Relaxed structures: CuTaN2

A uniaxial stress strained CuTaN2 along [1-100]. Positive strain is tensile. The atoms and the rest of the lattice relaxed, so that the only stress is the imposed one.

CuTaN2 (R-3m), -1% uniaxial strain along [1-100], relaxed in r2SCAN (VASP):
{"group": "C2/m", "cell": {"a": 5.389, "b": 3.149, "c": 6.094, "beta": 107.15}, "sites": [["Cu", "2a", 0, 0, 0], ["N", "4i", 0.1051, 0, 0.3178], ["Ta", "2d", 0, 0.5, 0.5]]}

CuTaN2 (R-3m), -1% uniaxial strain along [1-100], relaxed in PBE (VASP):
{"group": "C2/m", "cell": {"a": 5.41, "b": 3.161, "c": 6.136, "beta": 107.09}, "sites": [["Cu", "2a", 0, 0, 0], ["N", "4i", 0.105, 0, 0.3175], ["Ta", "2d", 0, 0.5, 0.5]]}

CuTaN2 (R-3m), -2% uniaxial strain along [1-100], relaxed in r2SCAN (VASP):
{"group": "C2/m", "cell": {"a": 5.334, "b": 3.155, "c": 6.1, "beta": 106.94}, "sites": [["Cu", "2a", 0, 0, 0], ["N", "4i", 0.1041, 0, 0.3172], ["Ta", "2d", 0, 0.5, 0.5]]}

CuTaN2 (R-3m), -2% uniaxial strain along [1-100], relaxed in PBE (VASP):
{"group": "C2/m", "cell": {"a": 5.356, "b": 3.168, "c": 6.141, "beta": 106.85}, "sites": [["Cu", "2a", 0, 0, 0], ["N", "4i", 0.104, 0, 0.3169], ["Ta", "2d", 0, 0.5, 0.5]]}

CuTaN2 (R-3m), -3% uniaxial strain along [1-100], relaxed in r2SCAN (VASP):
{"group": "C2/m", "cell": {"a": 5.28, "b": 3.162, "c": 6.106, "beta": 106.78}, "sites": [["Cu", "2a", 0, 0, 0], ["N", "4i", 0.1027, 0, 0.3166], ["Ta", "2d", 0, 0.5, 0.5]]}

CuTaN2 (R-3m), -3% uniaxial strain along [1-100], relaxed in PBE (VASP):
{"group": "C2/m", "cell": {"a": 5.301, "b": 3.175, "c": 6.149, "beta": 106.71}, "sites": [["Cu", "2a", 0, 0, 0], ["N", "4i", 0.1025, 0, 0.3163], ["Ta", "2d", 0, 0.5, 0.5]]}

CuTaN2 (R-3m), -3% uniaxial strain along [1-100], other dimensions held, relaxed in r2SCAN (VASP):
{"group": "C2/m", "cell": {"a": 5.28, "b": 3.143, "c": 6.072, "beta": 106.85}, "sites": [["Cu", "2a", 0, 0, 0], ["N", "4i", 0.103, 0, 0.3162], ["Ta", "2d", 0, 0.5, 0.5]]}

CuTaN2 (R-3m), -3% uniaxial strain along [1-100], other dimensions held, relaxed in PBE (VASP):
{"group": "C2/m", "cell": {"a": 5.301, "b": 3.155, "c": 6.114, "beta": 106.8}, "sites": [["Cu", "2a", 0, 0, 0], ["N", "4i", 0.1028, 0, 0.3159], ["Ta", "2d", 0, 0.5, 0.5]]}
